Computed properties of Sr2PdNiAs4 (Amm2)

The starting structure is a calculated one from the Open Quantum Materials Database.

r2SCAN: meta-GGA DFT (our DFT code), gave the structure
PBEsol: plane-wave DFT (our DFT code), relaxed for itself
SevenNet-l3i5: machine-learned potential, relaxed for itself
HISS: hybrid DFT (our DFT code), at the r2SCAN geometry

Computing times, on virtual CPUs of a shared Intel Xeon server
Method | k-points | One run
r2SCAN (our DFT code) | 9×9×9 | 2.9 min on 2 CPUs
r2SCAN (VASP) | 9×9×9 | not given
PBEsol (our DFT code) | 9×9×9 | 2.9 min on 1 CPU
r2SCAN (our DFT code, second run) | 9×9×9 | 2.7 min on 1 CPU
HSE06 (our DFT code) | 9×9×9 | 91 s on 16 CPUs
HISS (our DFT code) | 9×9×9 | 2.1 min on 16 CPUs
SevenNet-l3i5 | n/a | under 1 s on 1 CPU
One run is the wall time to compute the 8-atom cell from scratch, at fixed geometry with those k-points, plus any analysis of its bands, orbitals and charges, which differs between methods.

The properties listed below are for a state with no moment on Ni. HISS tends to make a metal's bands too wide and its moments too large, so a GGA is often nearer to measurement. HISS is a doubly range-separated hybrid on PBE, with exact exchange only at middle range. The density of states is a broadened average over interpolated bands, and can be 20% or more from the value at the Fermi level itself.

The crystal is orthorhombic (Amm2). Its primitive cell in fractional coordinates:
a, b, c = 4.446, 4.556, 8.61 Å; α, β, γ = 90°, 104.96°, 90°
Ni 0.2079 0 0.4159
As 0.6466 0 0.2931
As 0.3509 0 0.7017
As 0.4273 0.5 0.8545
As 0.151 0.5 0.3021
Sr 0.9998 0 0.9997
Sr 0.7889 0.5 0.5778
Pd 0.5784 0.5 0.1568

Property | Method and value
Formation energy (eV/atom) | r2SCAN gives −0.846, PBEsol gives −0.792, SevenNet-l3i5 gives −0.765
Volume per atom (Å³) | r2SCAN gives 21.06, PBEsol gives 20.45, SevenNet-l3i5 gives 21.29
Bulk modulus (GPa) | PBEsol gives 81, SevenNet-l3i5 gives 70
Density of states at E_F (states/eV per atom) | r2SCAN gives 0.36, PBEsol gives 0.37, HISS gives 0.29
Highest phonon at Γ (cm⁻¹) | PBEsol gives 231, SevenNet-l3i5 gives 216

It has no band gap in r2SCAN, and the states at the Fermi level are mainly As p and Ni d. It has none in HSE06 or HISS either.

At 0 K, PBEsol finds no imaginary vibration at the zone centre.